Computed properties of KLiVF6 (P312)

KLiVF6 was derived from Li2TiF6 (P-31m) by replacing 50% of the Li by Na in an ordered pattern, then replacing Ti by V, then replacing Na by K.

The geometry is from r2SCAN (VASP, 520 eV cutoff) under symmetry constraints. Single-point runs followed with the hybrid HSE06 (VASP). Values from PBEsol (VASP) and the machine-learned potential CHGNet 0.3.0 follow a separate relaxation.

Computing times, on virtual CPUs of a shared Intel Xeon server
Method | k-points | One run
r2SCAN (VASP) | 7×7×7 | not given
PBEsol (VASP) | 7×7×7 | not given
OFR2 (VASP) | 7×7×7 | not given
HSE06 (VASP) | 4×4×4 | not given
CHGNet 0.3.0 | n/a | under 1 s on 1 CPU
PBEsol+DMFT (w2dynamics) | 8×8×8 | 15 min on 8 CPUs
One run is the wall time to compute the 9-atom cell from scratch, at fixed geometry with those k-points, plus any analysis of its bands, orbitals and charges, which differs between methods. DMFT's k-points and times are for primitive cells, which can have fewer atoms, and one run covers its bands and all the iterations of its loop.

A machine-learned potential finds that this structure, once disturbed, distorts and gains at least 104 meV per atom. The spins were started parallel, and another order may lie lower.

{"space_group": "P312 (No. 149)", "abc_angstrom": [5.357, 5.357, 4.693], "angles": [90, 90, 120], "sites": [["K", "1c", 0.3333, 0.6667, 0], ["Li", "1e", 0.6667, 0.3333, 0], ["F", "6l", 0.3068, 0.0566, 0.2692], ["V", "1b", 0, 0, 0.5]]}

K has 6 F at 2.51 Å; Li has 6 F at 2.16 Å; V has 6 F at 1.86 Å.

Method | Band gap (eV) | Formation energy (eV/atom) | Spin moment per atom (μB) | Volume per atom (Å³)
r2SCAN | 0.63 | −3.121 | 0.11 | 12.96
HSE06 | 3.16 | n/a | 0.11 | n/a
PBEsol | 0.00 | −2.850 | 0.11 | 13.13
CHGNet 0.3.0 | n/a | n/a | n/a | 14.07

In r2SCAN the valence edge is mainly V d and F p; the conduction edge is mainly V d. Dynamical mean-field theory (PBEsol+DMFT in w2dynamics; U = 5.8 eV and J = 0.64 eV on V d; a static U of 12 eV on F p) describes the paramagnet at 600 K. Such results depend on U and J, and a gap is typically 0.6 eV off. The paramagnet is an insulator, whose states are 84% V d just below the gap and 90% just above. It has a gap of about 1.4 eV and unscreened d moments of up to 1.0 μB.

At 0 K, CHGNet 0.3.0 finds it unstable, with imaginary vibration at the zone centre (down to 148i cm⁻¹).